Relaxed structures: MoPt2

Shear strain was applied to MoPt2 between [001] and [010]. The strain is the decrease of the right angle between them, in hundredths of a radian. Only the atoms relaxed in the strained cells.

MoPt2 (Immm), +1.5% shear strain between [001] and [010], relaxed in PBEsol (VASP):
{"group": "C2/m", "cell": {"a": 9.096, "b": 2.745, "c": 3.932, "beta": 114.75}, "sites": [["Mo", "2a", 0, 0, 0], ["Pt", "4i", 0.1634, 0.5, 0.6635]]}

MoPt2 (Immm), +3% shear strain between [001] and [010], relaxed in PBEsol (VASP):
{"group": "C2/m", "cell": {"a": 9.044, "b": 2.745, "c": 3.932, "beta": 114.04}, "sites": [["Mo", "2a", 0, 0, 0], ["Pt", "4i", 0.1634, 0.5, 0.6635]]}

MoPt2 (Immm), +4.5% shear strain between [001] and [010], relaxed in PBEsol (VASP):
{"group": "C2/m", "cell": {"a": 8.991, "b": 2.745, "c": 3.933, "beta": 113.33}, "sites": [["Mo", "2a", 0, 0, 0], ["Pt", "4i", 0.1634, 0.5, 0.6636]]}
